Relaxed structures: CoPt3

A uniaxial stress strained CoPt3 along [110]. Positive strain is tensile. The atoms and the rest of the lattice relaxed, so that the only stress is the imposed one.

CoPt3 (Pm-3m), spin-polarized, relaxed in r2SCAN (VASP) (doubtful: the run may have ended in a false, metastable or unconverged electronic or spin state):
{"group": "Pm-3m", "cell": {"a": 3.863}, "sites": [["Co", "1a", 0, 0, 0], ["Pt", "3c", 0, 0.5, 0.5]]}

CoPt3 (Pm-3m), spin-polarized, relaxed in BEEF-vdW (VASP):
{"group": "Pm-3m", "cell": {"a": 3.908}, "sites": [["Co", "1a", 0, 0, 0], ["Pt", "3c", 0, 0.5, 0.5]]}

CoPt3 (Pm-3m), -1.5% uniaxial strain along [110], spin-polarized, relaxed in r2SCAN (VASP):
{"group": "Cmmm", "cell": {"a": 5.394, "b": 5.49, "c": 3.899}, "sites": [["Co", "2a", 0, 0, 0], ["Pt", "2b", 0, 0.5, 0], ["Pt", "4f", 0.25, 0.25, 0.5]]}

CoPt3 (Pm-3m), -1.5% uniaxial strain along [110], spin-polarized, relaxed in PBEsol (VASP):
{"group": "Cmmm", "cell": {"a": 5.333, "b": 5.425, "c": 3.856}, "sites": [["Co", "2a", 0, 0, 0], ["Pt", "2b", 0, 0.5, 0], ["Pt", "4f", 0.25, 0.25, 0.5]]}

CoPt3 (Pm-3m), -1.5% uniaxial strain along [110], spin-polarized, relaxed in BEEF-vdW (VASP):
{"group": "Cmmm", "cell": {"a": 5.443, "b": 5.532, "c": 3.939}, "sites": [["Co", "2a", 0, 0, 0], ["Pt", "2b", 0, 0.5, 0], ["Pt", "4f", 0.25, 0.25, 0.5]]}

CoPt3 (Pm-3m), -0.75% uniaxial strain along [110], spin-polarized, relaxed in r2SCAN (VASP):
{"group": "Cmmm", "cell": {"a": 5.435, "b": 5.469, "c": 3.872}, "sites": [["Co", "2a", 0, 0, 0], ["Pt", "2b", 0, 0.5, 0], ["Pt", "4f", 0.25, 0.25, 0.5]]}

CoPt3 (Pm-3m), -0.75% uniaxial strain along [110], spin-polarized, relaxed in PBEsol (VASP):
{"group": "Cmmm", "cell": {"a": 5.373, "b": 5.419, "c": 3.842}, "sites": [["Co", "2a", 0, 0, 0], ["Pt", "2b", 0, 0.5, 0], ["Pt", "4f", 0.25, 0.25, 0.5]]}

CoPt3 (Pm-3m), -0.75% uniaxial strain along [110], spin-polarized, relaxed in BEEF-vdW (VASP):
{"group": "Cmmm", "cell": {"a": 5.485, "b": 5.529, "c": 3.923}, "sites": [["Co", "2a", 0, 0, 0], ["Pt", "2b", 0, 0.5, 0], ["Pt", "4f", 0.25, 0.25, 0.5]]}

CoPt3 (Pm-3m), +0.75% uniaxial strain along [110], spin-polarized, relaxed in r2SCAN (VASP):
{"group": "Cmmm", "cell": {"a": 5.456, "b": 5.518, "c": 3.845}, "sites": [["Co", "2a", 0, 0, 0], ["Pt", "2b", 0, 0.5, 0], ["Pt", "4f", 0.25, 0.25, 0.5]]}

CoPt3 (Pm-3m), +0.75% uniaxial strain along [110], spin-polarized, relaxed in PBEsol (VASP):
{"group": "Cmmm", "cell": {"a": 5.41, "b": 5.454, "c": 3.814}, "sites": [["Co", "2a", 0, 0, 0], ["Pt", "2b", 0, 0.5, 0], ["Pt", "4f", 0.25, 0.25, 0.5]]}

CoPt3 (Pm-3m), +0.75% uniaxial strain along [110], spin-polarized, relaxed in BEEF-vdW (VASP):
{"group": "Cmmm", "cell": {"a": 5.523, "b": 5.568, "c": 3.892}, "sites": [["Co", "2a", 0, 0, 0], ["Pt", "2b", 0, 0.5, 0], ["Pt", "4f", 0.25, 0.25, 0.5]]}

CoPt3 (Pm-3m), +1.5% uniaxial strain along [110], spin-polarized, relaxed in r2SCAN (VASP):
{"group": "Cmmm", "cell": {"a": 5.465, "b": 5.559, "c": 3.845}, "sites": [["Co", "2a", 0, 0, 0], ["Pt", "2b", 0, 0.5, 0], ["Pt", "4f", 0.25, 0.25, 0.5]]}

CoPt3 (Pm-3m), +1.5% uniaxial strain along [110], spin-polarized, relaxed in PBEsol (VASP):
{"group": "Cmmm", "cell": {"a": 5.405, "b": 5.495, "c": 3.799}, "sites": [["Co", "2a", 0, 0, 0], ["Pt", "2b", 0, 0.5, 0], ["Pt", "4f", 0.25, 0.25, 0.5]]}

CoPt3 (Pm-3m), +1.5% uniaxial strain along [110], spin-polarized, relaxed in BEEF-vdW (VASP):
{"group": "Cmmm", "cell": {"a": 5.519, "b": 5.609, "c": 3.876}, "sites": [["Co", "2a", 0, 0, 0], ["Pt", "2b", 0, 0.5, 0], ["Pt", "4f", 0.25, 0.25, 0.5]]}

CoPt3 (Pm-3m), +1.5% uniaxial strain along [110], other dimensions held, spin-polarized, relaxed in r2SCAN (VASP):
{"group": "Cmmm", "cell": {"a": 5.477, "b": 5.559, "c": 3.872}, "sites": [["Co", "2a", 0, 0, 0], ["Pt", "2b", 0, 0.5, 0], ["Pt", "4f", 0.25, 0.25, 0.5]]}

CoPt3 (Pm-3m), +1.5% uniaxial strain along [110], other dimensions held, spin-polarized, relaxed in PBEsol (VASP):
{"group": "Cmmm", "cell": {"a": 5.414, "b": 5.495, "c": 3.828}, "sites": [["Co", "2a", 0, 0, 0], ["Pt", "2b", 0, 0.5, 0], ["Pt", "4f", 0.25, 0.25, 0.5]]}

CoPt3 (Pm-3m), +1.5% uniaxial strain along [110], other dimensions held, spin-polarized, relaxed in BEEF-vdW (VASP):
{"group": "Cmmm", "cell": {"a": 5.526, "b": 5.609, "c": 3.908}, "sites": [["Co", "2a", 0, 0, 0], ["Pt", "2b", 0, 0.5, 0], ["Pt", "4f", 0.25, 0.25, 0.5]]}
